Relaxed structures: Mg3Pd4Sb

One point defect at a time was put into Mg3Pd4Sb: Mg vacancy (8-fold site); Mg vacancy (14-fold site); Sb vacancy. The perfect cell has 32 atoms. Its lattice was held, and the atoms relaxed.

Mg3Pd4Sb (R-3m), relaxed in r2SCAN:
{"group": "R-3m", "cell": {"a": 4.524, "c": 22.173}, "sites": [["Mg", "3a", 0, 0, 0], ["Mg", "6c", 0, 0, 0.2529], ["Pd", "6c", 0, 0, 0.1247], ["Pd", "6c", 0, 0, 0.3747], ["Sb", "3b", 0, 0, 0.5]]}

Mg3Pd4Sb (R-3m), relaxed in PBEsol:
{"group": "R-3m", "cell": {"a": 4.504, "c": 22.053}, "sites": [["Mg", "3a", 0, 0, 0], ["Mg", "6c", 0, 0, 0.253], ["Pd", "6c", 0, 0, 0.1254], ["Pd", "6c", 0, 0, 0.3751], ["Sb", "3b", 0, 0, 0.5]]}

Mg3Pd4Sb (R-3m), relaxed in r2SCAN+D3(BJ)-ATM:
{"group": "R-3m", "cell": {"a": 4.505, "c": 22.078}, "sites": [["Mg", "3a", 0, 0, 0], ["Mg", "6c", 0, 0, 0.2527], ["Pd", "6c", 0, 0, 0.1245], ["Pd", "6c", 0, 0, 0.3745], ["Sb", "3b", 0, 0, 0.5]]}

A neutral Mg vacancy (8-fold site) in Mg3Pd4Sb (R-3m), 32-atom cell, relaxed in r2SCAN:
{"group": "R-3m", "cell": {"a": 9.048, "c": 22.173}, "sites": [["Mg", "6c", 0, 0, 0.253], ["Mg", "9e", 0, 0.5, 0], ["Mg", "18h", 0.0067, 0.5033, 0.7458], ["Pd", "6c", 0, 0, 0.1264], ["Pd", "6c", 0, 0, 0.3759], ["Pd", "18h", 0.0018, 0.5009, 0.1244], ["Pd", "18h", 0.0025, 0.5012, 0.3753], ["Sb", "3b", 0, 0, 0.5], ["Sb", "9d", 0, 0.5, 0.5]]}

A neutral Mg vacancy (8-fold site) in Mg3Pd4Sb (R-3m), 32-atom cell, relaxed in PBEsol:
{"group": "R-3m", "cell": {"a": 9.008, "c": 22.053}, "sites": [["Mg", "6c", 0, 0, 0.2531], ["Mg", "9e", 0, 0.5, 0], ["Mg", "18h", 0.0068, 0.5034, 0.7456], ["Pd", "6c", 0, 0, 0.1266], ["Pd", "6c", 0, 0, 0.3762], ["Pd", "18h", 0.0017, 0.5008, 0.1251], ["Pd", "18h", 0.0019, 0.5009, 0.3757], ["Sb", "3b", 0, 0, 0.5], ["Sb", "9d", 0, 0.5, 0.5]]}

A neutral Mg vacancy (8-fold site) in Mg3Pd4Sb (R-3m), 32-atom cell, relaxed in r2SCAN+D3(BJ)-ATM:
{"group": "R-3m", "cell": {"a": 9.01, "c": 22.078}, "sites": [["Mg", "6c", 0, 0, 0.2528], ["Mg", "9e", 0, 0.5, 0], ["Mg", "18h", 0.006, 0.503, 0.746], ["Pd", "6c", 0, 0, 0.1251], ["Pd", "6c", 0, 0, 0.3756], ["Pd", "18h", 0.001, 0.5005, 0.3751], ["Pd", "18h", 0.0015, 0.5008, 0.1242], ["Sb", "3b", 0, 0, 0.5], ["Sb", "9d", 0, 0.5, 0.5]]}

A neutral Mg vacancy (14-fold site) in Mg3Pd4Sb (R-3m), 32-atom cell, relaxed in r2SCAN:
{"group": "R3m", "cell": {"a": 9.048, "c": 22.173}, "sites": [["Mg", "3a", 0, 0, 0.0004], ["Mg", "3a", 0, 0, 0.2529], ["Mg", "9b", 0.0016, 0.5008, 0.7472], ["Mg", "9b", 0.1669, 0.3339, 0.586], ["Mg", "9b", 0.169, 0.338, 0.3343], ["Pd", "3a", 0, 0, 0.1269], ["Pd", "3a", 0, 0, 0.375], ["Pd", "3a", 0, 0, 0.6236], ["Pd", "3a", 0, 0, 0.8756], ["Pd", "9b", 0.0014, 0.5007, 0.3751], ["Pd", "9b", 0.0033, 0.5016, 0.8757], ["Pd", "9b", 0.004, 0.502, 0.1245], ["Pd", "9b", 0.1672, 0.3344, 0.958], ["Sb", "3a", 0, 0, 0.5], ["Sb", "9b", 0.0055, 0.5027, 0.4986]]}

A neutral Mg vacancy (14-fold site) in Mg3Pd4Sb (R-3m), 32-atom cell, relaxed in PBEsol:
{"group": "R3m", "cell": {"a": 9.008, "c": 22.053}, "sites": [["Mg", "3a", 0, 0, 0.7468], ["Mg", "3a", 0, 0, 0.9994], ["Mg", "9b", 0.0002, 0.5001, 0.7471], ["Mg", "9b", 0.0045, 0.5022, 0.999], ["Mg", "9b", 0.1676, 0.3352, 0.5864], ["Pd", "3a", 0, 0, 0.125], ["Pd", "3a", 0, 0, 0.376], ["Pd", "3a", 0, 0, 0.6243], ["Pd", "3a", 0, 0, 0.8725], ["Pd", "9b", 0.0008, 0.5004, 0.3759], ["Pd", "9b", 0.1682, 0.3364, 0.9578], ["Pd", "9b", 0.1683, 0.3365, 0.4585], ["Pd", "9b", 0.1683, 0.3367, 0.2083], ["Sb", "3a", 0, 0, 0.4996], ["Sb", "9b", 0.1696, 0.3392, 0.8348]]}

A neutral Mg vacancy (14-fold site) in Mg3Pd4Sb (R-3m), 32-atom cell, relaxed in r2SCAN+D3(BJ)-ATM:
{"group": "R3m", "cell": {"a": 9.01, "c": 22.078}, "sites": [["Mg", "3a", 0, 0, 0.7473], ["Mg", "3a", 0, 0, 0.9995], ["Mg", "9b", 0.0003, 0.5002, 0.7474], ["Mg", "9b", 0.0044, 0.5022, 0.9991], ["Mg", "9b", 0.1675, 0.3349, 0.586], ["Pd", "3a", 0, 0, 0.1242], ["Pd", "3a", 0, 0, 0.3758], ["Pd", "3a", 0, 0, 0.6251], ["Pd", "3a", 0, 0, 0.8734], ["Pd", "9b", 0.0009, 0.5005, 0.3752], ["Pd", "9b", 0.1677, 0.3355, 0.9582], ["Pd", "9b", 0.1682, 0.3364, 0.4575], ["Pd", "9b", 0.1682, 0.3365, 0.2092], ["Sb", "3a", 0, 0, 0.4999], ["Sb", "9b", 0.1694, 0.3388, 0.8347]]}

A neutral Sb vacancy in Mg3Pd4Sb (R-3m), 32-atom cell, relaxed in r2SCAN:
{"group": "R-3m", "cell": {"a": 9.048, "c": 22.173}, "sites": [["Mg", "3a", 0, 0, 0], ["Mg", "6c", 0, 0, 0.2527], ["Mg", "9e", 0, 0.5, 0], ["Mg", "18h", 0.0084, 0.5042, 0.2507], ["Pd", "6c", 0, 0, 0.1235], ["Pd", "6c", 0, 0, 0.3749], ["Pd", "18h", 0.0008, 0.5004, 0.875], ["Pd", "18h", 0.002, 0.501, 0.625], ["Sb", "9d", 0, 0.5, 0.5]]}

A neutral Sb vacancy in Mg3Pd4Sb (R-3m), 32-atom cell, relaxed in PBEsol:
{"group": "R-3m", "cell": {"a": 9.008, "c": 22.053}, "sites": [["Mg", "3b", 0, 0, 0.5], ["Mg", "6c", 0, 0, 0.2469], ["Mg", "9d", 0, 0.5, 0.5], ["Mg", "18h", 0.0089, 0.5044, 0.7507], ["Pd", "6c", 0, 0, 0.1245], ["Pd", "6c", 0, 0, 0.3757], ["Pd", "18h", 0.0016, 0.5008, 0.3745], ["Pd", "18h", 0.0023, 0.5011, 0.1247], ["Sb", "9e", 0, 0.5, 0]]}

A neutral Sb vacancy in Mg3Pd4Sb (R-3m), 32-atom cell, relaxed in r2SCAN+D3(BJ)-ATM:
{"group": "R-3m", "cell": {"a": 9.01, "c": 22.078}, "sites": [["Mg", "3b", 0, 0, 0.5], ["Mg", "6c", 0, 0, 0.2476], ["Mg", "9d", 0, 0.5, 0.5], ["Mg", "18h", 0.0079, 0.504, 0.7507], ["Pd", "6c", 0, 0, 0.1249], ["Pd", "6c", 0, 0, 0.3767], ["Pd", "18h", 0.0014, 0.5007, 0.6252], ["Pd", "18h", 0.0017, 0.5008, 0.1252], ["Sb", "9e", 0, 0.5, 0]]}
